Relaxed structures: Mg11SbZn6S18

A second Sb atom was put on Mg sites at different distances from the first, in Sb-doped Mg2ZnS3. All runs used one cell of 36 atoms, in which the atoms and the lattice relaxed.

Mg11SbZn6S18 (P1), spin-polarized, relaxed in HSE06:
36
Lattice="1.1433 -5.9749 6.4919 1.1423 5.9734 6.4907 -9.1535 0.0001 6.5164" pbc="T T T"
Mg -1.174 -1.002 3.269
S -2.316 1.012 4.048
Zn -5.622 -0.916 6.443
Mg -2.257 -3.018 6.516
Mg -2.257 1.01 6.501
S 0.07 -2.913 7.297
S -3.426 -1 7.276
S -3.374 3.044 7.305
S -0.035 4.956 7.311
S -6.798 0.923 7.391
S 0.039 0.967 7.431
Sb -7.47 -2.916 9.534
Mg -3.462 -1.07 9.731
Zn -3.404 -4.947 9.757
Mg 0 -2.962 9.75
Zn -0.074 0.924 9.798
Zn -6.803 1.054 9.773
Mg -3.397 3.008 9.751
S -4.529 -3.077 10.544
S -4.573 0.979 10.49
S -7.976 2.948 10.534
S -1.164 -0.98 10.629
S -1.092 2.91 10.568
S -4.492 5.056 10.572
S -8.088 -0.669 10.791
Mg -4.486 0.929 12.931
Mg -4.543 -3.031 12.962
Zn -1.128 -0.99 13.01
Mg -8.004 2.966 12.994
Mg -7.985 -4.992 13.11
Zn -7.973 -0.933 13.148
S -5.593 3.038 13.462
S -5.713 -1.009 13.802
S -2.216 0.933 13.857
Mg -5.652 -1.043 16.251
S -7.006 0.786 17.163

Mg11SbZn6S18 (P1), spin-polarized, relaxed in PBEsol:
36
Lattice="1.1395 -5.9479 6.4458 1.1396 5.9439 6.4421 -9.0842 -0.0021 6.4613" pbc="T T T"
Mg -1.155 -1.011 3.236
S -2.309 1.007 4.001
Zn -5.57 -0.903 6.398
Mg -2.227 1.009 6.447
Mg -2.235 -3.013 6.468
S 0.088 -2.877 7.235
S -3.401 -0.995 7.211
S -3.344 3.046 7.232
S -0.046 4.933 7.237
S -6.738 0.898 7.349
S 0.054 0.947 7.396
Sb -7.424 -2.886 9.459
Zn -3.372 -4.932 9.682
Mg 0.009 -2.939 9.681
Mg -3.449 -1.078 9.655
Zn -0.068 0.905 9.731
Zn -6.75 1.045 9.7
Mg -3.368 2.997 9.674
S -4.54 -3.095 10.428
S -4.546 0.973 10.402
S -7.899 2.92 10.454
S -1.068 2.872 10.48
S -4.439 5.047 10.507
S -1.16 -0.967 10.562
S -8.019 -0.636 10.726
Mg -4.512 -3.034 12.85
Mg -4.436 0.916 12.837
Zn -1.112 -0.984 12.91
Mg -7.924 2.944 12.914
Mg -7.918 -4.966 13.007
Zn -7.902 -0.922 13.048
S -5.512 3.039 13.361
S -5.67 -1.015 13.686
S -2.178 0.908 13.77
Mg -5.592 -1.041 16.127
S -6.959 0.777 17.019

Mg11SbZn6S18 (P1), spin-polarized, relaxed in r2SCAN:
36
Lattice="1.1427 -5.9648 6.4753 1.14 5.9627 6.4738 -9.1293 0.0012 6.4974" pbc="T T T"
Mg -1.167 -1.005 3.259
S -2.315 1.01 4.031
Zn -5.604 -0.909 6.425
Mg -2.249 -3.016 6.499
Mg -2.249 1.01 6.482
S 0.077 -2.897 7.273
S -3.42 -0.998 7.251
S -3.364 3.047 7.28
S -0.042 4.947 7.285
S -6.778 0.91 7.38
S 0.043 0.96 7.423
Sb -7.457 -2.898 9.507
Zn -3.39 -4.944 9.729
Mg 0.003 -2.953 9.724
Mg -3.457 -1.07 9.702
Zn -6.786 1.052 9.749
Mg -3.388 3.005 9.724
Zn -0.074 0.915 9.777
S -4.515 -3.086 10.508
S -4.567 0.977 10.457
S -7.949 2.94 10.502
S -1.084 2.894 10.537
S -4.474 5.055 10.549
S -1.163 -0.974 10.608
S -8.065 -0.645 10.777
Mg -4.533 -3.033 12.926
Mg -4.469 0.925 12.897
Zn -1.123 -0.987 12.975
Mg -7.977 2.96 12.963
Mg -7.962 -4.981 13.073
Zn -7.95 -0.924 13.116
S -5.562 3.041 13.417
S -5.702 -1.009 13.76
S -2.202 0.922 13.827
Mg -5.632 -1.038 16.206
S -6.994 0.781 17.114

Mg5SbZn3S9 (P1), close pair, relaxed in HSE06:
36
Lattice="1.2837 -5.839 6.557 1.1829 6.0277 6.7502 -9.0468 0.1806 6.5311" pbc="T T T"
Sb -0.635 -1.165 3
S -2.307 1.132 4.286
Zn -5.604 -0.86 6.512
Mg 1.136 2.923 6.455
Mg -2.141 -2.834 6.636
Mg -2.26 1.128 6.687
Zn 1.289 -0.822 7.006
S 0.002 4.997 7.015
S -3.428 -0.91 7.432
S 0.157 -2.825 7.478
S -6.78 0.962 7.556
S -3.314 3.182 7.557
S 0.049 1.074 7.665
Sb -7.119 -2.419 9.465
Mg -3.362 -0.907 9.909
Zn -3.164 -4.694 9.972
Mg 0.103 -2.8 9.958
Zn 0.066 1.09 10.008
Zn -6.637 1.277 9.964
Mg -3.279 3.252 9.982
S -7.851 3.192 10.559
S -4.392 1.188 10.685
S -4.33 -2.897 10.846
S -1.057 -0.769 10.795
S -0.917 3.088 10.859
S -4.408 5.224 10.898
S -7.748 -0.406 11.221
Mg -7.732 -4.593 13.059
Mg -4.327 -2.826 13.249
Zn -1.023 -0.733 13.188
Mg -4.278 1.117 13.15
S -5.573 3.118 13.639
S -5.479 -0.778 14.096
S -2.044 1.163 14.203
Mg -5.379 -0.605 16.519
S -6.695 1.427 17.273

Mg5SbZn3S9 (P1), close pair, relaxed in PBEsol:
36
Lattice="1.2991 -5.7924 6.5057 1.1789 5.9832 6.7042 -8.9724 0.1986 6.4616" pbc="T T T"
Sb -0.622 -1.101 2.927
S -2.296 1.101 4.229
Mg 1.154 2.888 6.427
Zn -5.552 -0.845 6.452
Mg -2.098 -2.798 6.555
Mg -2.225 1.122 6.632
S -0.01 4.964 6.94
Zn 1.309 -0.803 6.97
S 0.182 -2.78 7.422
S -3.406 -0.901 7.359
S -6.729 0.923 7.52
S -3.278 3.176 7.48
S 0.067 1.051 7.633
Sb -7.01 -2.329 9.362
Mg -3.331 -0.908 9.822
Zn -3.116 -4.657 9.869
Mg 0.124 -2.759 9.891
Zn 0.092 1.108 9.95
Zn -6.578 1.272 9.895
Mg -3.244 3.252 9.901
S -7.777 3.171 10.462
S -4.354 1.185 10.577
S -4.313 -2.904 10.74
S -1.037 -0.732 10.73
S -0.893 3.084 10.748
S -4.366 5.215 10.825
S -7.673 -0.376 11.141
Mg -7.634 -4.519 12.932
Mg -4.197 1.101 13.032
Mg -4.274 -2.824 13.149
Zn -0.997 -0.709 13.085
S -5.478 3.103 13.501
S -5.417 -0.775 13.976
S -1.982 1.155 14.114
Mg -5.317 -0.559 16.395
S -6.625 1.468 17.121

Mg5SbZn3S9 (P1), close pair, relaxed in r2SCAN:
36
Lattice="1.2844 -5.8314 6.5449 1.179 6.0122 6.7318 -9.0243 0.1808 6.5141" pbc="T T T"
Sb -0.647 -1.157 2.98
S -2.31 1.136 4.279
Mg 1.138 2.905 6.438
Zn -5.59 -0.855 6.493
Mg -2.134 -2.834 6.619
Mg -2.251 1.121 6.68
Zn 1.29 -0.817 6.989
S -0.005 4.984 6.982
S -3.427 -0.914 7.411
S 0.163 -2.812 7.457
S -6.761 0.948 7.546
S -3.301 3.182 7.536
S 0.055 1.061 7.661
Sb -7.089 -2.402 9.439
Zn -3.151 -4.694 9.95
Mg 0.107 -2.793 9.933
Mg -3.357 -0.914 9.884
Zn -6.62 1.269 9.942
Zn 0.07 1.08 9.994
Mg -3.274 3.244 9.96
S -7.828 3.176 10.526
S -4.388 1.178 10.652
S -4.314 -2.909 10.823
S -1.054 -0.765 10.779
S -0.924 3.06 10.833
S -4.395 5.22 10.874
S -7.728 -0.392 11.2
Mg -7.705 -4.583 13.026
Mg -4.258 1.107 13.116
Mg -4.315 -2.832 13.227
Zn -1.02 -0.735 13.159
S -5.545 3.113 13.585
S -5.469 -0.783 14.058
S -2.028 1.146 14.182
Mg -5.366 -0.604 16.481
S -6.68 1.419 17.23

Mg5SbZn3S9 (P1), middle pair, relaxed in HSE06:
36
Lattice="1.039 -5.9905 6.4568 1.3027 5.8953 6.3221 -9.471 -0.2732 6.4293" pbc="T T T"
Mg -1.129 -1.307 3.202
S -2.286 0.805 3.875
Zn -5.708 -0.954 6.313
Mg -2.304 0.852 6.323
Mg -2.463 -3.178 6.464
Mg 1.183 2.806 6.461
Sb 1.051 -5.265 6.895
S -3.529 -1.11 7.144
S -0.313 4.633 7.118
S -0.048 -2.962 7.163
S 0.017 0.745 7.247
S -6.712 0.926 7.247
S -3.436 2.863 7.158
Sb -7.885 -3.332 9.227
Mg -3.568 -1.171 9.594
Zn -6.883 0.792 9.59
Zn -0.094 0.763 9.64
Mg -3.462 2.829 9.589
Zn -3.567 -5.046 9.693
Mg -0.051 -3.133 9.681
S -4.544 4.905 10.302
S -4.579 -3.135 10.418
S -8.242 -1.091 10.411
S -1.243 -1.131 10.399
S -4.698 0.848 10.419
S -8.212 2.562 10.375
S -1.137 2.706 10.377
Zn -1.457 -1.177 12.74
Mg -4.685 -3.044 12.775
Zn -8.172 -1.283 12.809
Mg -4.736 0.903 12.869
S -5.874 3.11 13.144
S -2.396 0.781 13.623
S -5.997 -1.11 13.701
Mg -5.899 -1.393 16.186
S -7.384 0.299 17.24

Mg5SbZn3S9 (P1), middle pair, relaxed in PBEsol:
36
Lattice="0.9534 -5.853 6.4015 1.3511 5.8252 6.3035 -9.429 -0.3563 6.41" pbc="T T T"
Mg -1.114 -1.304 3.188
S -2.311 0.772 3.853
Zn -5.661 -0.915 6.279
Mg -2.316 0.826 6.291
Mg -2.405 -3.164 6.427
Mg 1.14 2.736 6.439
S 0.01 -2.946 7.111
S -3.527 -1.125 7.115
S -3.408 2.833 7.14
S -0.309 4.575 7.103
S -0.019 0.684 7.214
S -6.638 0.924 7.271
Zn -3.644 -4.935 9.625
Mg -0.097 -3.085 9.602
Mg -3.589 -1.153 9.559
Zn -6.845 0.662 9.58
Zn -0.096 0.727 9.577
Mg -3.417 2.787 9.569
S -4.721 -3.072 10.343
S -1.092 2.657 10.324
S -4.476 4.863 10.278
S -8.157 -1.243 10.362
S -1.276 -1.101 10.364
S -4.697 0.846 10.415
S -8.162 2.4 10.359
Mg -4.727 -2.914 12.704
Zn -8.157 -1.39 12.746
Zn -1.507 -1.106 12.678
Mg -4.761 0.998 12.862
S -5.929 3.236 13.021
Sb -8.317 -5.641 13.215
S -2.417 0.822 13.574
S -6.035 -1.029 13.655
Sb -6.48 2.36 15.388
Mg -5.904 -1.424 16.122
S -7.368 0.311 17.092

Mg5SbZn3S9 (P1), middle pair, relaxed in r2SCAN:
36
Lattice="1.0306 -5.9761 6.4377 1.3052 5.8904 6.3098 -9.4415 -0.2786 6.4122" pbc="T T T"
Mg -1.115 -1.317 3.196
S -2.275 0.801 3.857
Zn -5.691 -0.952 6.29
Mg -2.3 0.859 6.305
Mg -2.45 -3.169 6.449
Mg 1.191 2.794 6.439
Sb 1.043 -5.253 6.885
S -0.042 -2.915 7.14
S -3.527 -1.103 7.118
S -3.433 2.869 7.138
S -0.314 4.598 7.104
S 0.016 0.744 7.239
S -6.692 0.914 7.234
Sb -7.85 -3.356 9.205
Mg -0.055 -3.116 9.65
Mg -3.561 -1.162 9.566
Zn -6.861 0.775 9.57
Zn -0.1 0.758 9.62
Mg -3.45 2.834 9.567
Zn -3.552 -5.036 9.665
S -8.179 2.542 10.34
S -4.521 4.917 10.28
S -4.561 -3.134 10.382
S -8.196 -1.099 10.396
S -1.244 -1.119 10.382
S -4.688 0.852 10.391
S -1.13 2.695 10.352
Mg -4.688 -3.03 12.738
Zn -1.449 -1.169 12.713
Zn -8.153 -1.278 12.779
Mg -4.715 0.913 12.842
S -5.845 3.123 13.101
S -2.375 0.78 13.597
S -5.987 -1.096 13.665
Mg -5.883 -1.387 16.145
S -7.378 0.299 17.192

Mg5SbZn3S9 (P1), far pair, relaxed in HSE06:
36
Lattice="1.1615 -6.1062 6.3282 1.2216 6.0955 6.3084 -9.3294 -0.0572 6.3056" pbc="T T T"
Mg -1.054 -1.158 3.142
S -2.269 0.939 3.781
Mg -2.241 1.073 6.212
Zn -5.861 -0.946 6.277
Mg 1.223 3.069 6.522
Sb -2.345 -3.134 6.7
S 0.317 -2.947 6.983
S -3.596 -0.835 7.003
S -0.073 5.099 7.033
S -6.936 0.973 7.102
S -3.394 3.038 7.103
S 0.019 0.987 7.217
Sb -7.801 -2.955 9.434
Zn -3.392 -5.171 9.501
Mg 0.139 -3.1 9.477
Mg -3.515 -1.074 9.486
Zn -0.001 0.807 9.55
Zn -6.893 1.144 9.471
Mg -3.446 3.032 9.545
S -4.37 -3.204 10.114
S -1.159 -1.104 10.218
S -4.648 1.003 10.197
S -4.544 5.107 10.248
S -8.055 3.004 10.307
S -8.254 -0.496 10.409
S -1.085 2.901 10.501
Mg -4.574 -3.139 12.492
Mg -8.107 -5.221 12.642
Zn -1.125 -1.175 12.568
Mg -4.684 0.945 12.63
Zn -8.022 -0.892 12.678
S -5.786 -1.108 13.34
S -5.668 3.115 13.263
S -2.378 0.651 13.406
Mg -5.723 -1.152 15.779
S -7.146 0.631 16.569

Mg5SbZn3S9 (P1), far pair, relaxed in PBEsol:
36
Lattice="1.1759 -6.1193 6.2507 1.2126 6.094 6.2215 -9.191 -0.045 6.1935" pbc="T T T"
Mg -1.052 -1.171 3.115
S -2.228 0.957 3.689
Mg -2.174 1.092 6.111
Zn -5.757 -0.932 6.211
Mg 1.242 3.054 6.455
Sb -2.352 -3.144 6.678
S 0.316 -2.937 6.828
S -3.532 -0.786 6.903
S -0.069 5.072 6.924
S -6.83 0.978 6.983
S -3.357 3.048 6.961
S 0.062 0.97 7.133
Mg 0.173 -3.085 9.321
Zn -6.761 1.175 9.311
Zn -3.3 -5.201 9.357
Sb -7.675 -2.949 9.412
Mg -3.465 -1.065 9.359
Zn 0.008 0.828 9.445
Mg -3.345 3.035 9.405
S -4.345 -3.242 9.847
S -1.116 -1.098 10.069
S -4.568 1.025 10.062
S -7.908 3.006 10.145
S -4.435 5.114 10.12
S -8.114 -0.443 10.23
S -1.009 2.868 10.351
Mg -4.499 -3.162 12.245
Mg -7.977 -5.228 12.445
Zn -1.069 -1.21 12.382
Zn -7.89 -0.878 12.468
Mg -4.592 0.967 12.492
S -5.68 -1.127 13.1
S -2.292 0.58 13.233
S -5.531 3.152 13.172
Mg -5.566 -1.179 15.53
S -7 0.595 16.288

Mg5SbZn3S9 (P1), far pair, relaxed in r2SCAN:
36
Lattice="1.1637 -6.1074 6.3072 1.2099 6.0897 6.2832 -9.2983 -0.0489 6.2837" pbc="T T T"
Mg -1.055 -1.159 3.134
S -2.263 0.943 3.758
Mg -2.23 1.079 6.188
Zn -5.836 -0.932 6.263
Mg 1.228 3.062 6.504
Sb -2.355 -3.136 6.687
S 0.321 -2.939 6.946
S -3.594 -0.808 6.982
S -0.085 5.085 7.001
S -6.919 0.971 7.081
S -3.389 3.044 7.066
S 0.024 0.978 7.197
Mg 0.14 -3.092 9.439
Sb -7.77 -2.94 9.431
Zn -6.871 1.154 9.436
Zn -3.368 -5.182 9.467
Mg -3.516 -1.069 9.453
Zn -0.011 0.805 9.519
Mg -3.432 3.033 9.507
S -4.351 -3.22 10.053
S -1.159 -1.099 10.183
S -4.643 1.01 10.163
S -4.528 5.109 10.22
S -8.023 3.006 10.269
S -8.227 -0.47 10.377
S -1.074 2.884 10.445
Mg -4.564 -3.146 12.435
Zn -1.12 -1.183 12.519
Mg -8.085 -5.216 12.597
Zn -7.999 -0.881 12.633
Mg -4.669 0.949 12.595
S -5.631 3.128 13.234
S -5.774 -1.111 13.279
S -2.367 0.617 13.368
Mg -5.696 -1.151 15.717
S -7.13 0.622 16.5
